Relaxed structures: SrMg2PtGe

In SrMg2PtGe, one Mg atom in 10 was replaced by Ag or In. All runs used one cell of 25 atoms, in which the atoms and the lattice relaxed.

SrMg2PtGe (I4mm), relaxed in r2SCAN+rVV10:
{"group": "I4mm", "cell": {"a": 4.433, "c": 11.313}, "sites": [["Ge", "2a", 0, 0, 0.6039], ["Mg", "4b", 0, 0.5, 0.2497], ["Pt", "2a", 0, 0, 0.3855], ["Sr", "2a", 0, 0, 0.0018]]}

SrMg2PtGe (I4mm), relaxed in HSE06:
{"group": "I4mm", "cell": {"a": 4.479, "c": 11.292}, "sites": [["Ge", "2a", 0, 0, 0.6038], ["Mg", "4b", 0, 0.5, 0.2492], ["Pt", "2a", 0, 0, 0.385], ["Sr", "2a", 0, 0, 0.0034]]}

SrMg2PtGe (I4mm), relaxed in HISS:
{"group": "I4mm", "cell": {"a": 4.472, "c": 11.285}, "sites": [["Ge", "2a", 0, 0, 0.604], ["Mg", "4b", 0, 0.5, 0.2484], ["Pt", "2a", 0, 0, 0.3856], ["Sr", "2a", 0, 0, 0.0041]]}

Ag substituting for Mg in SrMg2PtGe (I4mm), 1 in 10, relaxed in r2SCAN:
25
Lattice="-6.6412 -2.2281 5.6623 2.2128 -6.6816 5.6623 6.6412 2.2281 5.6623" pbc="T T T"
Sr 0 0 0.023
Mg -0.015 -2.218 2.832
Mg 2.253 -0.039 2.841
Pt 0 0 4.369
Sr 2.267 -2.229 5.644
Sr -2.223 -2.227 5.692
Ge -4.457 -4.456 6.827
Ge 0.029 -4.453 6.827
Ge 0 0 6.835
Ge 4.443 -4.473 6.876
Ge 4.411 0.02 6.876
Ag -2.214 -4.455 8.351
Mg -0.04 -6.643 8.503
Mg 2.228 -4.463 8.495
Mg -0.029 -2.262 8.478
Mg 4.427 -2.227 8.507
Mg 2.197 -0.024 8.509
Pt 2.199 -2.249 10.031
Pt 6.655 -2.205 10.031
Pt -2.222 -6.739 10.065
Pt -2.206 -2.171 10.065
Sr -0.054 -4.453 11.306
Sr 4.436 -4.455 11.354
Mg 2.241 -4.419 14.141
Mg 0.016 -6.657 14.171

Ag substituting for Mg in SrMg2PtGe (I4mm), 1 in 10, relaxed in PBEsol:
25
Lattice="-6.5631 -2.2083 5.6829 2.1871 -6.623 5.6829 6.5631 2.2083 5.6829" pbc="T T T"
Sr 0 0 0.011
Mg -0.011 -2.196 2.852
Mg 2.232 -0.047 2.857
Pt 0 0 4.397
Sr -2.192 -2.2 5.695
Sr 2.24 -2.21 5.654
Ge -4.388 -4.417 6.835
Ge 0.012 -4.414 6.835
Ge 0 0 6.847
Ge 4.389 -4.44 6.884
Ge 4.361 0.026 6.884
Ag -2.188 -4.416 8.382
Mg -0.045 -6.576 8.54
Mg 2.198 -4.427 8.535
Mg -0.035 -2.25 8.518
Mg 4.375 -2.207 8.541
Mg 2.17 -0.016 8.556
Pt -2.196 -6.654 10.118
Pt -2.18 -2.178 10.118
Pt 2.173 -2.228 10.078
Pt 6.577 -2.187 10.078
Sr -0.053 -4.413 11.336
Sr 4.379 -4.423 11.378
Mg 0.017 -6.607 14.239
Mg 2.223 -4.373 14.201

Ag substituting for Mg in SrMg2PtGe (I4mm), 1 in 10, relaxed in r2SCAN+rVV10:
25
Lattice="-6.6052 -2.2166 5.6552 2.201 -6.6475 5.6552 6.6052 2.2166 5.6552" pbc="T T T"
Sr 0 0 0.019
Mg -0.015 -2.206 2.829
Mg 2.24 -0.039 2.836
Pt 0 0 4.368
Sr 2.254 -2.217 5.633
Sr -2.209 -2.215 5.681
Ge -4.432 -4.434 6.82
Ge 0.028 -4.43 6.82
Ge 0 0 6.829
Ge 4.418 -4.452 6.866
Ge 4.389 0.021 6.866
Ag -2.202 -4.432 8.342
Mg -0.039 -6.608 8.491
Mg 2.216 -4.441 8.484
Mg -0.03 -2.252 8.47
Mg 4.403 -2.215 8.494
Mg 2.185 -0.023 8.5
Pt 2.188 -2.237 10.022
Pt 6.618 -2.193 10.022
Pt -2.209 -6.699 10.055
Pt -2.195 -2.165 10.055
Sr -0.053 -4.431 11.288
Sr 4.41 -4.433 11.336
Mg 2.231 -4.396 14.125
Mg 0.016 -6.625 14.155

Ag substituting for Mg in SrMg2PtGe (I4mm), 1 in 10, relaxed in HSE06:
25
Lattice="-6.6925 -2.2457 5.6257 2.2302 -6.7353 5.6257 6.6925 2.2457 5.6257" pbc="T T T"
Sr 0 0 0.043
Mg -0.016 -2.24 2.811
Mg 2.269 -0.036 2.818
Pt 0 0 4.33
Sr 2.287 -2.249 5.621
Sr -2.242 -2.245 5.669
Ge -4.497 -4.493 6.789
Ge 0.035 -4.488 6.789
Ge 4.478 -4.509 6.833
Ge 0 0 6.787
Ge 4.445 0.02 6.833
Ag -2.231 -4.49 8.285
Mg -0.039 -6.699 8.444
Mg 2.246 -4.495 8.436
Mg -0.025 -2.275 8.42
Mg 4.461 -2.245 8.446
Mg 2.213 -0.027 8.447
Pt -2.24 -6.803 9.994
Pt 2.219 -2.265 9.962
Pt -2.223 -2.178 9.994
Pt 6.704 -2.225 9.962
Sr -0.057 -4.486 11.246
Sr 4.472 -4.49 11.295
Mg 2.256 -4.461 14.046
Mg 0.017 -6.708 14.073

Ag substituting for Mg in SrMg2PtGe (I4mm), 1 in 10, relaxed in HISS:
25
Lattice="-6.6937 -2.2433 5.6117 2.2303 -6.7268 5.6117 6.6937 2.2433 5.6117" pbc="T T T"
Sr 0 0 0.052
Mg -0.018 -2.238 2.793
Mg 2.27 -0.035 2.803
Pt 0 0 4.326
Sr 2.287 -2.247 5.616
Sr -2.243 -2.245 5.664
Ge -4.502 -4.486 6.776
Ge 0.039 -4.484 6.776
Ge 4.482 -4.504 6.821
Ge 0 0 6.774
Ge 4.442 0.021 6.821
Ag -2.232 -4.485 8.253
Mg -0.04 -6.691 8.415
Mg 2.248 -4.489 8.404
Mg -0.024 -2.273 8.389
Mg 4.462 -2.242 8.415
Mg 2.213 -0.028 8.416
Pt 2.22 -2.262 9.943
Pt 6.704 -2.221 9.943
Pt -2.242 -6.798 9.974
Pt -2.221 -2.173 9.974
Sr -0.057 -4.48 11.228
Sr 4.473 -4.482 11.276
Mg 0.017 -6.699 14.027
Mg 2.254 -4.454 14.001

In substituting for Mg in SrMg2PtGe (I4mm), 1 in 10, relaxed in r2SCAN:
25
Lattice="-6.6608 -2.2323 5.6863 2.22 -6.696 5.6863 6.6608 2.2323 5.6863" pbc="T T T"
Sr 0 0 0.019
Mg -0.007 -2.221 2.85
Mg 2.21 -0.003 2.85
Pt 0 0 4.401
Sr -2.224 -2.23 5.713
Sr 2.232 -2.223 5.716
Ge 0.036 -4.462 6.838
Ge 4.436 -4.488 6.868
Ge 0 0 6.882
Ge 4.445 0.024 6.868
Mg 0.01 -6.693 8.537
In -2.22 -4.464 8.487
Mg 2.227 -4.475 8.536
Mg 0.012 -2.23 8.527
Mg 4.44 -2.232 8.508
Mg 2.226 0.007 8.547
Pt 2.234 -2.245 10.05
Pt 6.647 -2.219 10.05
Pt -2.223 -6.694 10.076
Pt -2.218 -2.235 10.076
Sr -0.012 -4.473 11.402
Sr 4.444 -4.465 11.4
Ge 2.184 -2.234 12.524
Mg -0.006 -6.703 14.233
Mg 2.208 -4.466 14.213

In substituting for Mg in SrMg2PtGe (I4mm), 1 in 10, relaxed in PBEsol:
25
Lattice="-6.6164 -2.2155 5.6775 2.2055 -6.6467 5.6775 6.6164 2.2155 5.6775" pbc="T T T"
Sr 0 0 0.012
Mg -0.008 -2.204 2.855
Mg 2.196 -0.004 2.856
Pt 0 0 4.403
Sr -2.206 -2.217 5.7
Sr 2.217 -2.207 5.696
Ge 4.407 -4.458 6.839
Ge 0.038 -4.43 6.815
Ge 4.415 0.026 6.839
Ge 0 0 6.857
Mg 0.01 -6.643 8.533
In -2.205 -4.431 8.472
Mg 2.214 -4.442 8.533
Mg 0.012 -2.216 8.523
Mg 4.411 -2.216 8.502
Mg 2.212 0.008 8.542
Pt 2.221 -2.226 10.043
Pt 6.601 -2.205 10.043
Pt -2.208 -6.637 10.065
Pt -2.203 -2.225 10.065
Sr -0.011 -4.439 11.373
Sr 4.412 -4.43 11.377
Ge 2.167 -2.217 12.492
Mg -0.007 -6.655 14.22
Mg 2.193 -4.431 14.201

In substituting for Mg in SrMg2PtGe (I4mm), 1 in 10, relaxed in r2SCAN+rVV10:
25
Lattice="-6.6284 -2.2214 5.6751 2.2094 -6.6638 5.6751 6.6284 2.2214 5.6751" pbc="T T T"
Sr 0 0 0.016
Mg -0.007 -2.21 2.844
Mg 2.2 -0.004 2.845
Pt 0 0 4.396
Sr -2.212 -2.221 5.699
Sr 2.221 -2.213 5.7
Ge 0.037 -4.44 6.826
Ge 4.415 -4.467 6.854
Ge 0 0 6.87
Ge 4.423 0.025 6.854
Mg 0.01 -6.66 8.52
Mg 2.217 -4.454 8.52
In -2.21 -4.443 8.469
Mg 0.012 -2.22 8.51
Mg 4.419 -2.221 8.49
Mg 2.216 0.007 8.53
Pt 2.224 -2.234 10.033
Pt 6.614 -2.208 10.033
Pt -2.212 -6.661 10.059
Pt -2.207 -2.224 10.059
Sr -0.012 -4.451 11.375
Sr 4.421 -4.443 11.374
Ge 2.173 -2.223 12.501
Mg -0.006 -6.671 14.205
Mg 2.197 -4.443 14.185

In substituting for Mg in SrMg2PtGe (I4mm), 1 in 10, relaxed in HSE06:
25
Lattice="-6.6835 -2.2412 5.684 2.2273 -6.7222 5.684 6.6835 2.2412 5.684" pbc="T T T"
Sr 0 0 0.032
Mg -0.006 -2.23 2.845
Mg 2.217 -0.006 2.845
Pt 0 0 4.403
Sr -2.231 -2.238 5.721
Sr 2.241 -2.231 5.727
Ge 0.033 -4.478 6.831
Ge 4.451 -4.51 6.861
Ge 0 0 6.878
Ge 4.46 0.029 6.861
Mg 0.01 -6.716 8.529
In -2.228 -4.482 8.475
Mg 2.233 -4.492 8.529
Mg 0.013 -2.24 8.519
Mg 4.455 -2.24 8.498
Mg 2.235 0.012 8.541
Pt 2.243 -2.252 10.046
Pt 6.667 -2.229 10.046
Pt -2.231 -6.708 10.072
Pt -2.225 -2.256 10.072
Sr -0.014 -4.491 11.411
Sr 4.458 -4.485 11.405
Ge 2.194 -2.244 12.515
Mg -0.007 -6.735 14.225
Mg 2.214 -4.482 14.203

In substituting for Mg in SrMg2PtGe (I4mm), 1 in 10, relaxed in HISS:
25
Lattice="-6.6674 -2.2366 5.6813 2.2222 -6.7091 5.6813 6.6674 2.2366 5.6813" pbc="T T T"
Sr 0 0 0.04
Mg -0.007 -2.225 2.835
Mg 2.211 -0.01 2.835
Pt 0 0 4.41
Sr -2.226 -2.232 5.726
Sr 2.236 -2.227 5.733
Ge 0.029 -4.469 6.83
Ge 4.441 -4.506 6.858
Ge 0 0 6.88
Ge 4.449 0.034 6.858
Mg 0.011 -6.699 8.516
In -2.223 -4.473 8.461
Mg 2.229 -4.484 8.516
Mg 0.014 -2.239 8.507
Mg 4.445 -2.236 8.483
Mg 2.23 0.014 8.531
Pt 2.24 -2.248 10.048
Pt 6.65 -2.224 10.048
Pt -2.225 -6.683 10.073
Pt -2.22 -2.263 10.073
Sr -0.014 -4.482 11.414
Sr 4.448 -4.477 11.407
Ge 2.193 -2.24 12.511
Mg -0.008 -6.724 14.213
Mg 2.209 -4.471 14.188
